Pb2HgTe3 (Imm2)

This crystal was modelled from Cd2HgTe3 (Imm2; itself made from CdTe by substitution) by replacing Cd by Pb.

VASP relaxed the cell in PBE, with PBE PAW potentials (Te, Hg, Pb_d), a 500 eV cutoff, Gaussian smearing of 0.1 eV. A copy was also relaxed with the machine-learned potential PET-OMat-S.

Computing times, on virtual CPUs of a shared server
Method | k-points | One run
PBE (VASP) | 8×8×8 | 3.2 min on 2 CPUs
r2SCAN+rVV10 (VASP) | 8×8×8 | 11 min on 4 CPUs
PET-OMat-S | n/a | under 1 s on 1 CPU
One run is the wall time to compute the 6-atom cell from scratch, at fixed geometry with those k-points, plus any analysis of its bands, orbitals and charges, which differs between methods.

The cell's proportions changed by 91% as it relaxed. A machine-learned potential finds that this structure, once disturbed, distorts and gains at least 33 meV per atom. The density of states is a broadened average over interpolated bands, and can be 20% or more from the value at the Fermi level itself. The orbitals' densities at the program's own Fermi level add up to more than the PBE density of states. Two such values in three are over 10% too low, and some by half.

Property | Method and value
Formation energy (eV/atom) | PBE gives −0.257, PET-OMat-S gives −0.260
Volume per atom (Å³) | PBE gives 34.48, PET-OMat-S gives 34.79
Bulk modulus (GPa) | PET-OMat-S gives 18
Density of states at E_F (states/eV per atom) | PBE gives 0.07

It has no band gap in PBE, and the states at the Fermi level are mainly Te p.

At 0 K, PET-OMat-S finds a vibration that is very soft or unstable.

The crystal is orthorhombic, Imm2 (No. 44), with a = 4.679 Å, b = 18.959 Å, c = 4.665 Å. Its sites are Pb 4d (0, 0.3311, 0.855); Te 4d (0, 0.1572, 0.820), 2b (1/2, 0, 0.372); Hg 2a (0, 0, 0.027).